Relaxed structures: ScIn3AlN5

In ScIn3AlN5, every Sc atom was replaced by Ga or Y. Each began in the structure of ScIn3AlN5, and the atoms and the lattice relaxed within its symmetry.

ScIn3AlN5 (R3m), relaxed in r2SCAN (our DFT code):
{"group": "R3m", "cell": {"a": 3.427, "c": 42.254}, "sites": [["Al", "3a", 0, 0, 0.9979], ["In", "3a", 0, 0, 0.202], ["In", "3a", 0, 0, 0.3959], ["In", "3a", 0, 0, 0.799], ["N", "3a", 0, 0, 0.1511], ["N", "3a", 0, 0, 0.3441], ["N", "3a", 0, 0, 0.5545], ["N", "3a", 0, 0, 0.7482], ["N", "3a", 0, 0, 0.9535], ["Sc", "3a", 0, 0, 0.6038]]}

ScIn3AlN5 (R3m), relaxed in optB86b-vdW (VASP):
{"group": "R3m", "cell": {"a": 3.437, "c": 42.39}, "sites": [["Al", "3a", 0, 0, 0.9979], ["In", "3a", 0, 0, 0.2021], ["In", "3a", 0, 0, 0.3958], ["In", "3a", 0, 0, 0.7991], ["N", "3a", 0, 0, 0.1512], ["N", "3a", 0, 0, 0.3439], ["N", "3a", 0, 0, 0.5547], ["N", "3a", 0, 0, 0.7482], ["N", "3a", 0, 0, 0.9533], ["Sc", "3a", 0, 0, 0.6038]]}

ScIn3AlN5 (R3m), relaxed in r2SCAN-L (VASP):
{"group": "R3m", "cell": {"a": 3.434, "c": 42.381}, "sites": [["Al", "3a", 0, 0, 0.9978], ["In", "3a", 0, 0, 0.2021], ["In", "3a", 0, 0, 0.3957], ["In", "3a", 0, 0, 0.799], ["N", "3a", 0, 0, 0.1512], ["N", "3a", 0, 0, 0.3438], ["N", "3a", 0, 0, 0.5548], ["N", "3a", 0, 0, 0.7481], ["N", "3a", 0, 0, 0.9536], ["Sc", "3a", 0, 0, 0.6039]]}

ScIn3AlN5 (R3m), relaxed in r2SCAN+D3(BJ)-ATM (our DFT code):
{"group": "R3m", "cell": {"a": 3.419, "c": 42.168}, "sites": [["Al", "3a", 0, 0, 0.9979], ["In", "3a", 0, 0, 0.202], ["In", "3a", 0, 0, 0.3958], ["In", "3a", 0, 0, 0.799], ["N", "3a", 0, 0, 0.1512], ["N", "3a", 0, 0, 0.3441], ["N", "3a", 0, 0, 0.5545], ["N", "3a", 0, 0, 0.7482], ["N", "3a", 0, 0, 0.9535], ["Sc", "3a", 0, 0, 0.6038]]}

ScIn3AlN5 (R3m), relaxed in HISS (our DFT code):
{"group": "R3m", "cell": {"a": 3.403, "c": 41.858}, "sites": [["Al", "3a", 0, 0, 0.0019], ["In", "3a", 0, 0, 0.2009], ["In", "3a", 0, 0, 0.6038], ["In", "3a", 0, 0, 0.7982], ["N", "3a", 0, 0, 0.0465], ["N", "3a", 0, 0, 0.2518], ["N", "3a", 0, 0, 0.4461], ["N", "3a", 0, 0, 0.6554], ["N", "3a", 0, 0, 0.8491], ["Sc", "3a", 0, 0, 0.3964]]}

GaIn3AlN5 (R3m), relaxed in r2SCAN (our DFT code):
{"group": "R3m", "cell": {"a": 3.369, "c": 41.734}, "sites": [["Al", "3a", 0, 0, 0.0038], ["Ga", "3a", 0, 0, 0.3968], ["In", "3a", 0, 0, 0.2004], ["In", "3a", 0, 0, 0.6052], ["In", "3a", 0, 0, 0.7957], ["N", "3a", 0, 0, 0.0488], ["N", "3a", 0, 0, 0.2518], ["N", "3a", 0, 0, 0.4428], ["N", "3a", 0, 0, 0.6576], ["N", "3a", 0, 0, 0.8471]]}

GaIn3AlN5 (R3m), relaxed in PBEsol (our DFT code):
{"group": "R3m", "cell": {"a": 3.366, "c": 41.648}, "sites": [["Al", "3a", 0, 0, 0.0037], ["Ga", "3a", 0, 0, 0.3968], ["In", "3a", 0, 0, 0.2004], ["In", "3a", 0, 0, 0.6051], ["In", "3a", 0, 0, 0.7958], ["N", "3a", 0, 0, 0.0489], ["N", "3a", 0, 0, 0.2518], ["N", "3a", 0, 0, 0.4429], ["N", "3a", 0, 0, 0.6575], ["N", "3a", 0, 0, 0.8472]]}

GaIn3AlN5 (R3m), relaxed in r2SCAN-L (VASP):
{"group": "R3m", "cell": {"a": 3.379, "c": 41.882}, "sites": [["Al", "3a", 0, 0, 0.0039], ["Ga", "3a", 0, 0, 0.3966], ["In", "3a", 0, 0, 0.2004], ["In", "3a", 0, 0, 0.6054], ["In", "3a", 0, 0, 0.7957], ["N", "3a", 0, 0, 0.0486], ["N", "3a", 0, 0, 0.2519], ["N", "3a", 0, 0, 0.4426], ["N", "3a", 0, 0, 0.6579], ["N", "3a", 0, 0, 0.8471]]}

GaIn3AlN5 (R3m), relaxed in r2SCAN+D3(BJ)-ATM (our DFT code):
{"group": "R3m", "cell": {"a": 3.361, "c": 41.654}, "sites": [["Al", "3a", 0, 0, 0.0038], ["Ga", "3a", 0, 0, 0.3968], ["In", "3a", 0, 0, 0.2004], ["In", "3a", 0, 0, 0.6052], ["In", "3a", 0, 0, 0.7957], ["N", "3a", 0, 0, 0.0488], ["N", "3a", 0, 0, 0.2518], ["N", "3a", 0, 0, 0.4427], ["N", "3a", 0, 0, 0.6576], ["N", "3a", 0, 0, 0.8471]]}

GaIn3AlN5 (R3m), relaxed in HISS (our DFT code):
{"group": "R3m", "cell": {"a": 3.343, "c": 41.301}, "sites": [["Al", "3a", 0, 0, 0.9962], ["Ga", "3a", 0, 0, 0.603], ["In", "3a", 0, 0, 0.2042], ["In", "3a", 0, 0, 0.3952], ["In", "3a", 0, 0, 0.7997], ["N", "3a", 0, 0, 0.1527], ["N", "3a", 0, 0, 0.3429], ["N", "3a", 0, 0, 0.5568], ["N", "3a", 0, 0, 0.7483], ["N", "3a", 0, 0, 0.951]]}

YIn3AlN5 (R3m), relaxed in PBEsol (our DFT code):
{"group": "R3m", "cell": {"a": 3.472, "c": 42.93}, "sites": [["Al", "3a", 0, 0, 0.0006], ["In", "3a", 0, 0, 0.1992], ["In", "3a", 0, 0, 0.397], ["In", "3a", 0, 0, 0.7982], ["N", "3a", 0, 0, 0.1492], ["N", "3a", 0, 0, 0.3461], ["N", "3a", 0, 0, 0.551], ["N", "3a", 0, 0, 0.7482], ["N", "3a", 0, 0, 0.9569], ["Y", "3a", 0, 0, 0.6036]]}

YIn3AlN5 (R3m), relaxed in optB86b-vdW (VASP):
{"group": "R3m", "cell": {"a": 3.49, "c": 43.197}, "sites": [["Al", "3a", 0, 0, 0.0004], ["In", "3a", 0, 0, 0.1993], ["In", "3a", 0, 0, 0.3969], ["In", "3a", 0, 0, 0.7982], ["N", "3a", 0, 0, 0.1492], ["N", "3a", 0, 0, 0.3459], ["N", "3a", 0, 0, 0.5512], ["N", "3a", 0, 0, 0.7481], ["N", "3a", 0, 0, 0.957], ["Y", "3a", 0, 0, 0.6036]]}

YIn3AlN5 (R3m), relaxed in r2SCAN-L (VASP):
{"group": "R3m", "cell": {"a": 3.489, "c": 43.156}, "sites": [["Al", "3a", 0, 0, 0.9996], ["In", "3a", 0, 0, 0.2018], ["In", "3a", 0, 0, 0.6032], ["In", "3a", 0, 0, 0.8007], ["N", "3a", 0, 0, 0.0428], ["N", "3a", 0, 0, 0.2519], ["N", "3a", 0, 0, 0.4487], ["N", "3a", 0, 0, 0.6542], ["N", "3a", 0, 0, 0.8508], ["Y", "3a", 0, 0, 0.3962]]}

YIn3AlN5 (R3m), relaxed in r2SCAN+D3(BJ)-ATM (our DFT code):
{"group": "R3m", "cell": {"a": 3.472, "c": 42.998}, "sites": [["Al", "3a", 0, 0, 0.0006], ["In", "3a", 0, 0, 0.1991], ["In", "3a", 0, 0, 0.397], ["In", "3a", 0, 0, 0.7981], ["N", "3a", 0, 0, 0.1491], ["N", "3a", 0, 0, 0.3462], ["N", "3a", 0, 0, 0.5509], ["N", "3a", 0, 0, 0.7482], ["N", "3a", 0, 0, 0.9572], ["Y", "3a", 0, 0, 0.6036]]}

YIn3AlN5 (R3m), relaxed in HSE06 (our DFT code):
{"group": "R3m", "cell": {"a": 3.475, "c": 42.924}, "sites": [["Al", "3a", 0, 0, 0.9995], ["In", "3a", 0, 0, 0.2018], ["In", "3a", 0, 0, 0.6029], ["In", "3a", 0, 0, 0.8009], ["N", "3a", 0, 0, 0.043], ["N", "3a", 0, 0, 0.2518], ["N", "3a", 0, 0, 0.4491], ["N", "3a", 0, 0, 0.6537], ["N", "3a", 0, 0, 0.8509], ["Y", "3a", 0, 0, 0.3963]]}

YIn3AlN5 (R3m), relaxed in HISS (our DFT code):
{"group": "R3m", "cell": {"a": 3.456, "c": 42.682}, "sites": [["Al", "3a", 0, 0, 0.0006], ["In", "3a", 0, 0, 0.1989], ["In", "3a", 0, 0, 0.3973], ["In", "3a", 0, 0, 0.7982], ["N", "3a", 0, 0, 0.149], ["N", "3a", 0, 0, 0.3467], ["N", "3a", 0, 0, 0.5504], ["N", "3a", 0, 0, 0.7482], ["N", "3a", 0, 0, 0.9571], ["Y", "3a", 0, 0, 0.6036]]}

GaIn3AlN5 (R3m), held on the lattice of ScIn3AlN5, relaxed in r2SCAN (our DFT code):
{"group": "R3m", "cell": {"a": 3.427, "c": 42.254}, "sites": [["Al", "3a", 0, 0, 0.0039], ["Ga", "3a", 0, 0, 0.397], ["In", "3a", 0, 0, 0.2002], ["In", "3a", 0, 0, 0.6049], ["In", "3a", 0, 0, 0.7957], ["N", "3a", 0, 0, 0.0489], ["N", "3a", 0, 0, 0.2518], ["N", "3a", 0, 0, 0.443], ["N", "3a", 0, 0, 0.6575], ["N", "3a", 0, 0, 0.8472]]}

GaIn3AlN5 (R3m), held on the lattice of ScIn3AlN5, relaxed in PBEsol (our DFT code):
{"group": "R3m", "cell": {"a": 3.419, "c": 42.116}, "sites": [["Al", "3a", 0, 0, 0.9963], ["Ga", "3a", 0, 0, 0.603], ["In", "3a", 0, 0, 0.2042], ["In", "3a", 0, 0, 0.3952], ["In", "3a", 0, 0, 0.7998], ["N", "3a", 0, 0, 0.1527], ["N", "3a", 0, 0, 0.3426], ["N", "3a", 0, 0, 0.5569], ["N", "3a", 0, 0, 0.7482], ["N", "3a", 0, 0, 0.9511]]}

GaIn3AlN5 (R3m), held on the lattice of ScIn3AlN5, relaxed in r2SCAN-L (VASP):
{"group": "R3m", "cell": {"a": 3.434, "c": 42.381}, "sites": [["Al", "3a", 0, 0, 0.004], ["Ga", "3a", 0, 0, 0.3969], ["In", "3a", 0, 0, 0.2002], ["In", "3a", 0, 0, 0.605], ["In", "3a", 0, 0, 0.7956], ["N", "3a", 0, 0, 0.0487], ["N", "3a", 0, 0, 0.2518], ["N", "3a", 0, 0, 0.4429], ["N", "3a", 0, 0, 0.6578], ["N", "3a", 0, 0, 0.8472]]}

GaIn3AlN5 (R3m), held on the lattice of ScIn3AlN5, relaxed in r2SCAN+D3(BJ)-ATM (our DFT code):
{"group": "R3m", "cell": {"a": 3.419, "c": 42.168}, "sites": [["Al", "3a", 0, 0, 0.0039], ["Ga", "3a", 0, 0, 0.397], ["In", "3a", 0, 0, 0.2002], ["In", "3a", 0, 0, 0.6049], ["In", "3a", 0, 0, 0.7957], ["N", "3a", 0, 0, 0.0489], ["N", "3a", 0, 0, 0.2518], ["N", "3a", 0, 0, 0.443], ["N", "3a", 0, 0, 0.6575], ["N", "3a", 0, 0, 0.8472]]}

GaIn3AlN5 (R3m), held on the lattice of ScIn3AlN5, relaxed in HSE06 (our DFT code):
{"group": "R3m", "cell": {"a": 3.421, "c": 42.109}, "sites": [["Al", "3a", 0, 0, 0.9962], ["Ga", "3a", 0, 0, 0.603], ["In", "3a", 0, 0, 0.2043], ["In", "3a", 0, 0, 0.3953], ["In", "3a", 0, 0, 0.7998], ["N", "3a", 0, 0, 0.1526], ["N", "3a", 0, 0, 0.3428], ["N", "3a", 0, 0, 0.5568], ["N", "3a", 0, 0, 0.7482], ["N", "3a", 0, 0, 0.9511]]}

GaIn3AlN5 (R3m), held on the lattice of ScIn3AlN5, relaxed in HISS (our DFT code):
{"group": "R3m", "cell": {"a": 3.403, "c": 41.859}, "sites": [["Al", "3a", 0, 0, 0.0039], ["Ga", "3a", 0, 0, 0.3972], ["In", "3a", 0, 0, 0.2001], ["In", "3a", 0, 0, 0.6045], ["In", "3a", 0, 0, 0.7958], ["N", "3a", 0, 0, 0.049], ["N", "3a", 0, 0, 0.2517], ["N", "3a", 0, 0, 0.4434], ["N", "3a", 0, 0, 0.657], ["N", "3a", 0, 0, 0.8474]]}
